Relaxed structures: SiP

One point defect at a time was put into a sheet of SiP: Si-on-P antisite (site 1 of 3); Si-on-P antisite (site 3 of 3). The perfect cell has 36 atoms. Its lattice was held, and the atoms relaxed.

A neutral Si-on-P antisite (site 1 of 3) in a sheet of SiP, 36-atom cell, spin-polarized, relaxed in r2SCAN (VASP):
36
Lattice="1.7868 -10.4071 0 9.1943 6.9355 0 0 0 17.7207" pbc="T T F"
P 3.501 -6.542 6.53
P 2.905 -3.072 6.53
P 2.368 0.407 6.575
P 9.896 -1.894 7.139
P 9.251 1.588 7.149
P 8.697 5.086 7.139
P 6.321 -4.272 7.238
P 5.725 -0.808 7.238
P 5.127 2.671 7.238
Si 2.873 -8.441 7.586
Si 2.246 -4.971 7.571
Si 1.68 -1.491 7.586
Si 5.332 -6.227 7.81
Si 4.736 -2.759 7.81
Si 4.175 0.717 7.889
Si 9.777 -3.678 8.546
Si 9.201 -0.234 8.516
Si 8.597 3.289 8.516
Si 7.008 -0.68 9.13
Si 6.38 2.978 9.13
Si 7.539 -4.063 9.164
Si 2.765 -8.442 9.927
Si 2.178 -4.983 9.911
Si 1.578 -1.526 9.927
Si 5.265 -6.24 10.153
Si 4.669 -2.768 10.153
Si 4.004 0.688 10.247
Si 6.268 1.076 10.437
P 10.366 0.002 10.469
P 9.772 3.456 10.469
P 9.193 6.935 10.485
P 7.456 -5.834 10.558
P 6.87 -2.42 10.558
P 4.566 -8.109 11.234
P 4.013 -4.668 11.193
P 3.386 -1.24 11.234

A neutral Si-on-P antisite (site 1 of 3) in a sheet of SiP, 36-atom cell, spin-polarized, relaxed in PBEsol (VASP):
36
Lattice="1.7777 -10.3539 0 9.1244 6.8961 0 0 0 17.7207" pbc="T T F"
P 3.475 -6.509 6.49
P 2.883 -3.058 6.49
P 2.364 0.406 6.548
P 9.817 -1.893 7.118
P 9.167 1.574 7.128
P 8.623 5.059 7.118
P 6.284 -4.251 7.227
P 5.689 -0.809 7.217
P 5.093 2.66 7.217
Si 2.863 -8.397 7.581
Si 2.233 -4.946 7.564
Si 1.675 -1.483 7.581
Si 5.28 -6.199 7.814
Si 4.688 -2.749 7.814
Si 4.145 0.712 7.904
Si 9.713 -3.662 8.548
Si 9.144 -0.236 8.513
Si 8.542 3.272 8.513
Si 6.951 -0.688 9.121
Si 6.324 2.967 9.121
Si 7.477 -4.046 9.168
Si 2.76 -8.395 9.925
Si 2.175 -4.956 9.908
Si 1.579 -1.519 9.925
Si 5.224 -6.212 10.161
Si 4.631 -2.755 10.161
Si 3.969 0.681 10.264
Si 6.237 1.071 10.443
P 10.894 -3.459 10.499
P 10.276 -0.003 10.481
P 9.687 3.43 10.481
P 7.415 -5.807 10.581
P 6.831 -2.407 10.581
P 3.985 -4.645 11.232
P 4.532 -8.064 11.278
P 3.36 -1.24 11.278

A neutral Si-on-P antisite (site 3 of 3) in a sheet of SiP, 36-atom cell, spin-polarized, relaxed in r2SCAN (VASP):
36
Lattice="1.7868 -10.4071 0 9.1943 6.9355 0 0 0 17.7207" pbc="T T F"
P 2.891 -3.075 6.53
P 3.504 -6.55 6.578
P 2.309 0.406 6.578
P 9.865 -1.878 7.145
P 6.322 -4.269 7.204
P 5.727 -0.805 7.204
P 9.26 1.599 7.158
P 8.667 5.05 7.158
P 5.133 2.667 7.254
Si 2.84 -8.441 7.617
Si 2.25 -4.967 7.593
Si 1.656 -1.505 7.593
Si 5.348 -6.218 7.826
Si 4.736 -2.758 7.788
Si 4.159 0.708 7.826
Si 9.766 -3.68 8.524
Si 9.17 -0.211 8.524
Si 8.584 3.259 8.56
Si 7.548 -4.049 9.12
Si 6.957 -0.604 9.12
Si 6.357 2.877 9.174
Si 2.183 -4.987 9.932
Si 1.585 -1.509 9.932
Si 2.678 -8.468 9.974
Si 4.668 -2.77 10.127
Si 5.315 -6.159 10.182
Si 4.148 0.641 10.182
P 7.512 -5.817 10.538
P 0.601 -3.468 10.495
P 10.924 -3.511 10.486
P 6.866 -2.392 10.517
P 10.318 0.015 10.486
P 6.332 1.052 10.538
Si 4.639 -8.132 11.119
P 4.022 -4.631 11.203
P 3.438 -1.231 11.203

A neutral Si-on-P antisite (site 3 of 3) in a sheet of SiP, 36-atom cell, spin-polarized, relaxed in PBEsol (VASP):
36
Lattice="1.7777 -10.3539 0 9.1244 6.8961 0 0 0 17.7207" pbc="T T F"
P 3.481 -6.517 6.546
P 2.869 -3.061 6.488
P 2.293 0.402 6.546
P 9.778 -1.874 7.117
P 9.178 1.587 7.137
P 8.589 5.017 7.137
P 6.285 -4.245 7.188
P 5.695 -0.804 7.188
P 5.105 2.653 7.246
Si 2.82 -8.398 7.609
Si 2.237 -4.938 7.587
Si 1.647 -1.501 7.587
Si 5.303 -6.188 7.83
Si 4.688 -2.748 7.79
Si 4.12 0.699 7.83
Si 9.703 -3.662 8.52
Si 9.111 -0.214 8.52
Si 8.527 3.24 8.562
Si 7.487 -4.03 9.118
Si 6.899 -0.606 9.118
Si 6.303 2.859 9.18
Si 2.181 -4.961 9.929
Si 1.587 -1.498 9.929
Si 2.673 -8.424 9.97
Si 4.628 -2.758 10.132
Si 5.279 -6.129 10.19
Si 4.117 0.636 10.19
P 10.833 -3.501 10.496
P 6.826 -2.381 10.537
P 10.23 0.011 10.496
P 9.714 3.444 10.51
P 7.477 -5.783 10.559
P 6.305 1.043 10.559
Si 4.61 -8.091 11.159
P 3.994 -4.607 11.242
P 3.414 -1.227 11.242
